Relaxed structures: SrCuP

The amount of Cd in SrCuP was varied, by putting it in place of one Cu atom in cells of 24 and 12 atoms. In each cell the atoms and the lattice relaxed.

Cd substituting for Cu in SrCuP (P63/mmc), 12.5% Cd, relaxed in r2SCAN (VASP):
{"group": "P-6m2", "cell": {"a": 8.256, "c": 8.658}, "sites": [["Cd", "1a", 0, 0, 0], ["Cu", "1d", "1/3", "2/3", 0.5], ["Cu", "3j", 0.0033, 0.5016, 0], ["Cu", "3k", 0.3322, 0.1661, 0.5], ["P", "1b", 0, 0, 0.5], ["P", "1c", "1/3", "2/3", 0], ["P", "3j", 0.3523, 0.1761, 0], ["P", "3k", 0.5001, 0.0002, 0.5], ["Sr", "2i", "2/3", "1/3", 0.2563], ["Sr", "6n", 0.1697, 0.3394, 0.256]]}

Cd substituting for Cu in SrCuP (P63/mmc), 12.5% Cd, relaxed in PBE (GPAW):
{"group": "P-6m2", "cell": {"a": 8.322, "c": 8.694}, "sites": [["Cd", "1a", 0, 0, 0], ["Cu", "1d", "1/3", "2/3", 0.5], ["Cu", "3j", 0.0037, 0.5019, 0], ["Cu", "3k", 0.3322, 0.1661, 0.5], ["P", "1b", 0, 0, 0.5], ["P", "1c", "1/3", "2/3", 0], ["P", "3j", 0.3517, 0.1758, 0], ["P", "3k", 0.5002, 0.0003, 0.5], ["Sr", "2i", "2/3", "1/3", 0.2559], ["Sr", "6n", 0.1698, 0.3396, 0.2563]]}

Cd substituting for Cu in SrCuP (P63/mmc), 25% Cd, relaxed in r2SCAN (VASP):
12
Lattice="4.1759 0 0 -2.0879 3.6164 0 0 0 17.4737" pbc="T T T"
Cd 2.088 1.205 2.184
P 0 2.411 2.184
Sr 0 0 4.628
P 2.088 1.205 6.691
Cu 0 2.411 6.667
Sr 0 0 8.816
Cu 2.088 1.205 10.921
P 0 2.411 10.921
Sr 0 0 13.027
P 2.088 1.205 15.152
Cu 0 2.411 15.175
Sr 0 0 17.214

Cd substituting for Cu in SrCuP (P63/mmc), 25% Cd, relaxed in PBE (GPAW):
12
Lattice="4.2082 0 0 -2.1041 3.6444 0 0 0 17.5536" pbc="T T T"
Cd 2.104 1.215 2.194
P 0 2.43 2.194
Sr 0 0 4.655
P 2.104 1.215 6.719
Cu 0 2.43 6.697
Sr 0 0 8.856
Cu 2.104 1.215 10.971
P 0 2.43 10.971
Sr 0 0 13.086
P 2.104 1.215 15.223
Cu 0 2.43 15.245
Sr 0 0 17.287
